Relaxed structures: SiO2

Biaxial strain was applied to SiO2 in the (100) plane. Positive strain is tensile. The atoms and the rest of the lattice relaxed, so that the only stress is the imposed one.

SiO2 (C2221), -1.5% biaxial strain in the (100) plane, relaxed in r2SCAN (VASP):
{"group": "C222_1", "cell": {"a": 4.906, "b": 8.711, "c": 8.081}, "sites": [["O", "4a", 0.2144, 0.5, 0.5], ["O", "4b", 0, 0.3469, 0.75], ["O", "8c", 0.1463, 0.2842, 0.0546], ["Si", "8c", 0.1039, 0.3358, 0.5628]]}

SiO2 (C2221), -1.5% biaxial strain in the (100) plane, relaxed in PBEsol (VASP):
{"group": "C222_1", "cell": {"a": 4.963, "b": 8.739, "c": 8.194}, "sites": [["O", "4a", 0.2032, 0.5, 0.5], ["O", "4b", 0, 0.3458, 0.75], ["O", "8c", 0.1592, 0.2855, 0.0507], ["Si", "8c", 0.0941, 0.3355, 0.5627]]}

SiO2 (C2221), -3% biaxial strain in the (100) plane, relaxed in r2SCAN (VASP):
{"group": "C222_1", "cell": {"a": 4.882, "b": 8.579, "c": 7.958}, "sites": [["O", "4a", 0.236, 0.5, 0.5], ["O", "4b", 0, 0.3482, 0.75], ["O", "8c", 0.1362, 0.2877, 0.0596], ["Si", "8c", 0.1145, 0.3355, 0.5627]]}

SiO2 (C2221), -3% biaxial strain in the (100) plane, relaxed in PBEsol (VASP):
{"group": "C222_1", "cell": {"a": 4.933, "b": 8.606, "c": 8.069}, "sites": [["O", "4a", 0.2269, 0.5, 0.5], ["O", "4b", 0, 0.3472, 0.75], ["O", "8c", 0.1465, 0.2888, 0.0566], ["Si", "8c", 0.1063, 0.3352, 0.5626]]}

SiO2 (C2221), -4.5% biaxial strain in the (100) plane, relaxed in r2SCAN (VASP):
{"group": "C222_1", "cell": {"a": 4.869, "b": 8.446, "c": 7.835}, "sites": [["O", "4a", 0.2456, 0, 0], ["O", "4b", 0, 0.3491, 0.75], ["O", "8c", 0.1275, 0.291, 0.0641], ["Si", "8c", 0.1237, 0.3349, 0.5625]]}

SiO2 (C2221), -4.5% biaxial strain in the (100) plane, relaxed in PBEsol (VASP):
{"group": "C222_1", "cell": {"a": 4.914, "b": 8.473, "c": 7.944}, "sites": [["O", "4a", 0.2469, 0.5, 0], ["O", "4b", 0, 0.3481, 0.25], ["O", "8c", 0.1361, 0.292, 0.5616], ["Si", "8c", 0.1166, 0.3346, 0.0624]]}

SiO2 (C2221), -4.5% biaxial strain in the (100) plane, other dimensions held, relaxed in r2SCAN (VASP):
{"group": "C222_1", "cell": {"a": 4.942, "b": 8.446, "c": 7.835}, "sites": [["O", "4a", 0.2443, 0.5, 0], ["O", "4b", 0, 0.346, 0.25], ["O", "8c", 0.1309, 0.2894, 0.5624], ["Si", "8c", 0.1196, 0.3338, 0.0619]]}

SiO2 (C2221), -4.5% biaxial strain in the (100) plane, other dimensions held, relaxed in PBEsol (VASP):
{"group": "C222_1", "cell": {"a": 5.002, "b": 8.473, "c": 7.944}, "sites": [["O", "4a", 0.2349, 0.5, 0], ["O", "4b", 0, 0.3444, 0.25], ["O", "8c", 0.1397, 0.2899, 0.5596], ["Si", "8c", 0.1119, 0.3333, 0.0617]]}
